Relaxed structures: Co4Cu3Al7

A uniaxial stress strained Co4Cu3Al7 along [11-20]. Positive strain is tensile. The atoms and the rest of the lattice relaxed, so that the only stress is the imposed one.

Co4Cu3Al7 (P3m1), -1.6% uniaxial strain along [11-20], spin-polarized, relaxed in PBE:
{"group": "Cm", "cell": {"a": 4.791, "b": 2.705, "c": 28.352, "beta": 90.05}, "sites": [["Al", "2a", 0.0006, 0, 0.888], ["Al", "2a", 0.0008, 0, 0.1857], ["Al", "2a", 0.0016, 0, 0.6089], ["Al", "2a", 0.0017, 0, 0.317], ["Al", "2a", 0.3298, 0, 0.9711], ["Al", "2a", 0.3303, 0, 0.1022], ["Al", "2a", 0.3334, 0, 0.4007], ["Co", "2a", 0.004, 0, 0.466], ["Co", "2a", 0.3316, 0, 0.2514], ["Co", "2a", 0.3316, 0, 0.675], ["Co", "2a", 0.4996, 0.5, 0.0365], ["Cu", "2a", 0.0037, 0, 0.7447], ["Cu", "2a", 0.3318, 0, 0.5366], ["Cu", "2a", 0.3327, 0, 0.8162]]}

Co4Cu3Al7 (P3m1), -0.8% uniaxial strain along [11-20], spin-polarized, relaxed in PBE:
{"group": "Cm", "cell": {"a": 4.776, "b": 2.727, "c": 28.298, "beta": 90.01}, "sites": [["Al", "2a", 0.0003, 0, 0.6089], ["Al", "2a", 0.0005, 0, 0.888], ["Al", "2a", 0.001, 0, 0.3171], ["Al", "2a", 0.0011, 0, 0.1857], ["Al", "2a", 0.3322, 0, 0.971], ["Al", "2a", 0.3322, 0, 0.1022], ["Al", "2a", 0.333, 0, 0.4008], ["Co", "2a", 0.0004, 0, 0.0364], ["Co", "2a", 0.0014, 0, 0.4661], ["Co", "2a", 0.332, 0, 0.675], ["Co", "2a", 0.3329, 0, 0.2514], ["Cu", "2a", 0.0015, 0, 0.7446], ["Cu", "2a", 0.332, 0, 0.5366], ["Cu", "2a", 0.3329, 0, 0.8162]]}

Co4Cu3Al7 (P3m1), +0.8% uniaxial strain along [11-20], spin-polarized, relaxed in PBE:
{"group": "Cm", "cell": {"a": 4.747, "b": 2.771, "c": 28.194, "beta": 90.03}, "sites": [["Al", "2a", 0.0002, 0, 0.1122], ["Al", "2a", 0.0004, 0, 0.391], ["Al", "2a", 0.0005, 0, 0.6829], ["Al", "2a", 0.0016, 0, 0.8142], ["Al", "2a", 0.1656, 0.5, 0.0291], ["Al", "2a", 0.1657, 0.5, 0.898], ["Al", "2a", 0.1668, 0.5, 0.5989], ["Co", "2a", 0.0006, 0, 0.9637], ["Co", "2a", 0.0014, 0, 0.5338], ["Co", "2a", 0.1651, 0.5, 0.325], ["Co", "2a", 0.1664, 0.5, 0.7485], ["Cu", "2a", 0.0016, 0, 0.2554], ["Cu", "2a", 0.1651, 0.5, 0.4633], ["Cu", "2a", 0.1659, 0.5, 0.1839]]}

Co4Cu3Al7 (P3m1), +1.6% uniaxial strain along [11-20], spin-polarized, relaxed in PBE:
{"group": "Cm", "cell": {"a": 4.732, "b": 2.793, "c": 28.157, "beta": 90.05}, "sites": [["Al", "2a", 0.0007, 0, 0.1858], ["Al", "2a", 0.0007, 0, 0.8877], ["Al", "2a", 0.0014, 0, 0.609], ["Al", "2a", 0.0014, 0, 0.3172], ["Al", "2a", 0.1645, 0.5, 0.9709], ["Al", "2a", 0.165, 0.5, 0.102], ["Al", "2a", 0.1659, 0.5, 0.4012], ["Co", "2a", 0.0014, 0, 0.0362], ["Co", "2a", 0.0034, 0, 0.4663], ["Co", "2a", 0.1644, 0.5, 0.6749], ["Co", "2a", 0.1645, 0.5, 0.2515], ["Cu", "2a", 0.0035, 0, 0.7445], ["Cu", "2a", 0.1648, 0.5, 0.5367], ["Cu", "2a", 0.1653, 0.5, 0.816]]}

Co4Cu3Al7 (P3m1), +1.6% uniaxial strain along [11-20], other dimensions held, spin-polarized, relaxed in PBE:
{"group": "Cm", "cell": {"a": 4.762, "b": 2.793, "c": 28.246, "beta": 90.0}, "sites": [["Al", "2a", 0.0003, 0, 0.683], ["Al", "2a", 0.0005, 0, 0.1123], ["Al", "2a", 0.0008, 0, 0.391], ["Al", "2a", 0.0012, 0, 0.8141], ["Al", "2a", 0.1653, 0.5, 0.029], ["Al", "2a", 0.1654, 0.5, 0.8981], ["Al", "2a", 0.1668, 0.5, 0.5987], ["Co", "2a", 0.0009, 0, 0.9637], ["Co", "2a", 0.0025, 0, 0.5337], ["Co", "2a", 0.1646, 0.5, 0.3251], ["Co", "2a", 0.1653, 0.5, 0.7485], ["Cu", "2a", 0.0024, 0, 0.2556], ["Cu", "2a", 0.1651, 0.5, 0.4633], ["Cu", "2a", 0.1657, 0.5, 0.184]]}
